Relaxed structures: La3Pd2Sn4

Films of La3Pd2Sn4 with (010) faces were cut to different thicknesses. Each has the bulk's composition, and bare surfaces. Indices refer to the conventional cell of the ordered crystal (C2/m). The in-plane lattice was held at the bulk's, and all atoms relaxed.

The (010) surface of La3Pd2Sn4 (C2/m), 4.7 Å film, relaxed in r2SCAN:
18
Lattice="9.0438 0.0505 0 -3.202 11.2236 0 0 0 15.342" pbc="T T F"
La 5.654 2.294 6.161
La 0.188 8.98 6.161
Sn -0.234 3.137 6.296
Sn 6.075 8.137 6.296
Pd 2.467 3.047 6.693
Pd 3.375 8.227 6.693
Sn 4.292 5.077 7.323
Sn 1.55 6.198 7.323
La 0 0 7.368
Sn 3.151 0.586 8.019
La -1.601 5.612 7.974
Sn 2.691 10.688 8.019
Pd 4.976 2.615 8.649
Pd 0.866 8.659 8.649
Sn 7.676 2.525 9.046
Sn -1.835 8.749 9.046
La 1.789 3.368 9.181
La 4.053 7.906 9.181

The (010) surface of La3Pd2Sn4 (C2/m), 4.7 Å film, relaxed in PBEsol:
18
Lattice="8.9375 0.0067 0 -3.2177 11.0272 0 0 0 15.342" pbc="T T F"
La 5.574 2.29 6.134
La 0.146 8.744 6.134
Sn -0.227 3.181 6.325
Sn 5.947 7.853 6.325
Pd 2.453 3.016 6.725
Pd 3.267 8.018 6.725
La 0 0 7.21
Sn 4.253 5.019 7.4
Sn 1.467 6.015 7.4
Sn 3.076 0.501 7.942
Sn 2.644 10.533 7.942
La -1.609 5.514 8.132
Pd 4.876 2.505 8.617
Pd 0.844 8.529 8.617
Sn 7.556 2.339 9.017
Sn -1.836 8.695 9.017
La 1.755 3.23 9.208
La 3.965 7.804 9.208

The (010) surface of La3Pd2Sn4 (C2/m), 7.0 Å film, relaxed in r2SCAN:
27
Lattice="9.0438 0.0505 0 -3.202 11.2236 0 0 0 17.684" pbc="T T F"
Sn 3.978 4.609 6.325
Sn 1.864 6.665 6.325
Sn -0.189 2.425 6.358
Sn 6.031 8.849 6.358
La -1.601 5.612 6.548
La 5.669 1.803 6.558
La 0.173 9.471 6.558
Pd 2.5 2.324 6.808
Pd 3.342 8.95 6.808
La 0 0 8.842
Sn 3.28 0.834 8.842
Sn 7.509 3.321 8.842
Pd 4.768 3.551 8.842
La 1.652 4.221 8.842
La 4.189 7.053 8.842
Pd 1.073 7.723 8.842
Sn -1.667 7.953 8.842
Sn 2.561 10.44 8.842
Pd 2.5 2.324 10.876
Pd 3.342 8.95 10.876
La 5.669 1.803 11.126
La -1.601 5.612 11.136
La 0.173 9.471 11.126
Sn -0.189 2.425 11.326
Sn 6.031 8.849 11.326
Sn 3.978 4.609 11.359
Sn 1.864 6.665 11.359

The (010) surface of La3Pd2Sn4 (C2/m), 7.0 Å film, relaxed in PBEsol:
27
Lattice="8.9375 0.0067 0 -3.2177 11.0272 0 0 0 17.684" pbc="T T F"
Sn -0.132 2.346 6.356
Sn 3.98 4.535 6.363
Sn 1.74 6.499 6.363
Sn 5.852 8.688 6.356
La 5.63 1.7 6.571
La -1.609 5.514 6.616
La 0.09 9.334 6.571
Pd 2.534 2.264 6.804
Pd 3.186 8.77 6.804
La 0 0 8.842
Sn 3.227 0.785 8.842
Sn 7.443 3.187 8.842
Pd 4.703 3.417 8.842
La 1.642 4.129 8.842
La 4.078 6.905 8.842
Pd 1.017 7.617 8.842
Sn -1.724 7.847 8.842
Sn 2.492 10.248 8.842
Pd 2.534 2.264 10.88
Pd 3.186 8.77 10.88
La 5.63 1.7 11.113
La -1.609 5.514 11.068
La 0.09 9.334 11.113
Sn -0.132 2.346 11.328
Sn 3.98 4.535 11.321
Sn 1.74 6.499 11.321
Sn 5.852 8.688 11.328

The (010) surface of La3Pd2Sn4 (C2/m), 9.4 Å film, relaxed in r2SCAN:
36
Lattice="9.0438 0.0505 0 -3.202 11.2236 0 0 0 20.026" pbc="T T F"
Sn 4.025 4.64 6.346
Sn 1.817 6.634 6.346
Sn -0.222 2.493 6.375
Sn 6.063 8.781 6.375
La -1.601 5.612 6.527
La 5.689 1.778 6.569
La 0.153 9.497 6.569
Pd 2.476 2.391 6.77
Pd 3.366 8.883 6.77
La 0 0 8.672
Sn 3.311 0.945 8.796
Pd 4.725 3.514 8.812
La 1.644 4.189 8.839
La 4.198 7.085 8.839
Pd 1.116 7.76 8.812
Sn 2.531 10.329 8.796
Sn 7.457 3.365 8.868
Sn -1.615 7.909 8.868
La 5.799 1.473 11.187
Pd 2.717 2.148 11.214
Sn -0.014 2.297 11.158
Sn 4.132 4.717 11.23
Sn 1.71 6.557 11.23
Sn 5.856 8.977 11.158
Pd 3.124 9.126 11.214
La 0.043 9.801 11.187
La -1.601 5.612 11.354
Pd 4.967 3.271 13.256
Pd 0.875 8.003 13.256
La 0 0 13.499
La 1.754 3.885 13.457
La 4.088 7.389 13.457
Sn 3.418 1.023 13.68
Sn 7.664 3.169 13.651
Sn -1.823 8.105 13.651
Sn 2.424 10.251 13.68

The (010) surface of La3Pd2Sn4 (C2/m), 9.4 Å film, relaxed in PBEsol:
36
Lattice="8.9375 0.0067 0 -3.2177 11.0272 0 0 0 20.026" pbc="T T F"
Sn -0.185 2.427 6.381
Sn 3.985 4.53 6.36
Sn 1.735 6.504 6.36
Sn 5.905 8.607 6.381
La 5.631 1.647 6.591
La -1.609 5.514 6.575
La 0.089 9.387 6.591
Pd 2.492 2.278 6.777
Pd 3.228 8.756 6.777
La 0 0 8.729
Pd 4.656 3.421 8.806
La 1.602 4.093 8.825
La 4.117 6.94 8.825
Pd 1.064 7.613 8.806
Sn 3.267 0.907 8.851
Sn 7.354 3.24 8.86
Sn -1.634 7.794 8.86
Sn 2.453 10.127 8.851
La 5.726 1.427 11.201
Pd 2.673 2.099 11.22
Sn -0.026 2.28 11.166
Sn 4.062 4.613 11.175
Sn 1.658 6.421 11.175
Sn 5.745 8.754 11.166
Pd 3.047 8.935 11.22
La -0.006 9.607 11.201
La -1.609 5.514 11.297
Pd 4.837 3.242 13.249
Pd 0.883 7.792 13.249
La 1.698 3.873 13.435
La 4.022 7.161 13.435
La 0 0 13.451
Sn 7.514 3.093 13.645
Sn -1.794 7.941 13.645
Sn 3.344 0.991 13.666
Sn 2.376 10.043 13.666
